Relaxed structures: IrCo4Al5

Films of IrCo4Al5 were cut with (110) or (101) faces. Each has the bulk's composition, and bare surfaces. Indices refer to the conventional cell of the ordered crystal (P4/mmm). On the cubic axes of the simpler crystal in which Co and Ir aren't told apart, (110) is of the type {110} and (101) is of the type {510}. The in-plane lattice was held at the bulk's, and all atoms relaxed.

The (101) surface of IrCo4Al5 (P4/mmm), 11.2 Å film, spin-polarized, relaxed in r2SCAN:
40
Lattice="14.5366 0 0 0 2.8698 0 0 0 23.6958" pbc="T T F"
Al 1.104 1.435 6.502
Co 8.611 0 6.554
Co 11.074 0 6.921
Al 3.992 1.435 7.18
Ir 13.913 0 7.508
Al 6.837 1.435 7.637
Co 2.312 0 8.057
Al 9.483 1.435 8.3
Co 5.119 0 8.708
Al 12.166 1.435 8.679
Al 0.619 1.435 9.221
Co 7.826 0 9.4
Al 3.389 1.435 9.827
Co 10.558 0 9.933
Ir 13.379 0 10.413
Al 6.153 1.435 10.444
Co 1.721 0 10.93
Al 8.896 1.435 11.075
Co 4.479 0 11.525
Al 11.606 1.435 11.596
Al 0.097 1.435 12.1
Co 7.223 0 12.171
Al 2.807 1.435 12.621
Co 9.982 0 12.766
Ir 12.86 0 13.282
Al 5.55 1.435 13.252
Co 1.145 0 13.762
Al 8.314 1.435 13.868
Co 3.877 0 14.296
Al 11.084 1.435 14.475
Co 6.583 0 14.988
Al 14.073 1.435 15.017
Al 2.219 1.435 15.395
Co 9.39 0 15.638
Al 4.865 1.435 16.059
Ir 12.326 0 16.188
Al 7.71 1.435 16.516
Co 0.628 0 16.775
Co 3.091 0 17.142
Al 10.599 1.435 17.194

The (101) surface of IrCo4Al5 (P4/mmm), 11.2 Å film, spin-polarized, relaxed in PBEsol:
40
Lattice="14.5242 0 0 0 2.8681 0 0 0 23.6958" pbc="T T F"
Al 1.121 1.434 6.521
Co 8.611 0 6.616
Co 11.004 0 7.067
Al 4.001 1.434 7.184
Ir 13.93 0 7.536
Al 6.841 1.434 7.579
Co 2.346 0 8.091
Al 9.475 1.434 8.308
Co 5.125 0 8.714
Al 12.151 1.434 8.653
Al 0.626 1.434 9.236
Co 7.795 0 9.387
Al 3.401 1.434 9.849
Co 10.542 0 9.954
Ir 13.363 0 10.415
Al 6.146 1.434 10.454
Co 1.725 0 10.925
Al 8.884 1.434 11.064
Co 4.477 0 11.534
Al 11.595 1.434 11.597
Al 0.097 1.434 12.099
Co 7.215 0 12.162
Al 2.809 1.434 12.631
Co 9.967 0 12.771
Al 5.547 1.434 13.242
Ir 12.853 0 13.28
Co 1.15 0 13.742
Al 8.292 1.434 13.846
Co 3.898 0 14.309
Al 11.067 1.434 14.459
Co 6.567 0 14.982
Al 14.066 1.434 15.043
Al 2.218 1.434 15.388
Co 9.347 0 15.605
Al 4.852 1.434 16.117
Ir 12.287 0 16.159
Al 7.691 1.434 16.511
Co 0.688 0 16.629
Co 3.082 0 17.079
Al 10.572 1.434 17.174
